Relaxed structures: Ga3BAs4

In Ga3BAs4, every Ga atom was replaced by Al or In. Each began in the structure of Ga3BAs4, and the atoms and the lattice relaxed within its symmetry.

Ga3BAs4 (Cm), relaxed in r2SCAN (VASP):
{"group": "Cm", "cell": {"a": 12.771, "b": 3.845, "c": 6.708, "beta": 99.55}, "sites": [["As", "2a", 0.0525, 0.5, 0.1557], ["As", "2a", 0.0597, 0, 0.7185], ["As", "2a", 0.3064, 0, 0.4362], ["As", "2a", 0.3331, 0.5, 0.9438], ["B", "2a", 0.4988, 0.5, 0.9946], ["Ga", "2a", 0.2464, 0.5, 0.2379], ["Ga", "2a", 0.2538, 0, 0.7624], ["Ga", "2a", 0.4994, 0, 0.5008]]}

Ga3BAs4 (Cm), relaxed in PBEsol (GPAW):
{"group": "Cm", "cell": {"a": 12.809, "b": 3.848, "c": 6.722, "beta": 99.53}, "sites": [["As", "2a", 0.0516, 0.5, 0.1537], ["As", "2a", 0.0594, 0, 0.7212], ["As", "2a", 0.306, 0, 0.4359], ["As", "2a", 0.3347, 0.5, 0.9437], ["B", "2a", 0.4992, 0.5, 0.9958], ["Ga", "2a", 0.2459, 0.5, 0.2357], ["Ga", "2a", 0.2536, 0, 0.7631], ["Ga", "2a", 0.4995, 0, 0.5008]]}

Ga3BAs4 (Cm), relaxed in AM05 (VASP):
{"group": "Cm", "cell": {"a": 12.766, "b": 3.837, "c": 6.7, "beta": 99.56}, "sites": [["As", "2a", 0.0521, 0.5, 0.1548], ["As", "2a", 0.0596, 0, 0.7199], ["As", "2a", 0.3062, 0, 0.4359], ["As", "2a", 0.3338, 0.5, 0.9435], ["B", "2a", 0.4992, 0.5, 0.9958], ["Ga", "2a", 0.2462, 0.5, 0.2365], ["Ga", "2a", 0.2537, 0, 0.7625], ["Ga", "2a", 0.4993, 0, 0.5011]]}

Al3BAs4 (Cm), relaxed in AM05 (VASP):
{"group": "Cm", "cell": {"a": 12.837, "b": 3.835, "c": 6.741, "beta": 99.46}, "sites": [["Al", "2a", 0.2463, 0.5, 0.2352], ["Al", "2a", 0.2533, 0, 0.7623], ["Al", "2a", 0.499, 0, 0.5008], ["As", "2a", 0.052, 0.5, 0.1544], ["As", "2a", 0.0594, 0, 0.7213], ["As", "2a", 0.3059, 0, 0.4361], ["As", "2a", 0.3347, 0.5, 0.9437], ["B", "2a", 0.4993, 0.5, 0.9962]]}

In3BAs4 (Cm), relaxed in r2SCAN (VASP) (doubtful: two programs disagree under PBEsol):
{"group": "Cm", "cell": {"a": 13.546, "b": 4.07, "c": 7.146, "beta": 98.94}, "sites": [["As", "2a", 0.0474, 0.5, 0.1411], ["As", "2a", 0.0585, 0, 0.7343], ["As", "2a", 0.3042, 0, 0.4364], ["As", "2a", 0.3434, 0.5, 0.9475], ["B", "2a", 0.4982, 0.5, 0.9899], ["In", "2a", 0.2434, 0.5, 0.2315], ["In", "2a", 0.2552, 0, 0.7692], ["In", "2a", 0.4997, 0, 0.5]]}

In3BAs4 (Cm), relaxed in AM05 (VASP):
{"group": "Cm", "cell": {"a": 13.531, "b": 4.052, "c": 7.123, "beta": 98.96}, "sites": [["As", "2a", 0.0469, 0.5, 0.1398], ["As", "2a", 0.0585, 0, 0.7353], ["As", "2a", 0.3042, 0, 0.4361], ["As", "2a", 0.344, 0.5, 0.9475], ["B", "2a", 0.4988, 0.5, 0.9916], ["In", "2a", 0.2429, 0.5, 0.2301], ["In", "2a", 0.2549, 0, 0.7694], ["In", "2a", 0.4996, 0, 0.5]]}

Al3BAs4 (Cm), held on the lattice of Ga3BAs4, relaxed in r2SCAN (VASP):
{"group": "Cm", "cell": {"a": 12.772, "b": 3.845, "c": 6.708, "beta": 99.55}, "sites": [["Al", "2a", 0.2467, 0.5, 0.237], ["Al", "2a", 0.2537, 0, 0.7618], ["Al", "2a", 0.4991, 0, 0.5013], ["As", "2a", 0.0526, 0.5, 0.1564], ["As", "2a", 0.0596, 0, 0.7191], ["As", "2a", 0.3061, 0, 0.4357], ["As", "2a", 0.3333, 0.5, 0.9432], ["B", "2a", 0.499, 0.5, 0.9955]]}

Al3BAs4 (Cm), held on the lattice of Ga3BAs4, relaxed in PBEsol (GPAW):
{"group": "Cm", "cell": {"a": 12.809, "b": 3.848, "c": 6.722, "beta": 99.53}, "sites": [["Al", "2a", 0.2463, 0.5, 0.2355], ["Al", "2a", 0.2535, 0, 0.7628], ["Al", "2a", 0.4993, 0, 0.5009], ["As", "2a", 0.0519, 0.5, 0.1541], ["As", "2a", 0.0593, 0, 0.7212], ["As", "2a", 0.3058, 0, 0.4358], ["As", "2a", 0.3347, 0.5, 0.9435], ["B", "2a", 0.4993, 0.5, 0.9963]]}

Al3BAs4 (Cm), held on the lattice of Ga3BAs4, relaxed in AM05 (VASP):
{"group": "Cm", "cell": {"a": 12.766, "b": 3.837, "c": 6.7, "beta": 99.56}, "sites": [["Al", "2a", 0.2463, 0.5, 0.2354], ["Al", "2a", 0.2533, 0, 0.7627], ["Al", "2a", 0.4993, 0, 0.5008], ["As", "2a", 0.0519, 0.5, 0.1543], ["As", "2a", 0.0593, 0, 0.721], ["As", "2a", 0.3058, 0, 0.4358], ["As", "2a", 0.3346, 0.5, 0.9434], ["B", "2a", 0.4995, 0.5, 0.9966]]}
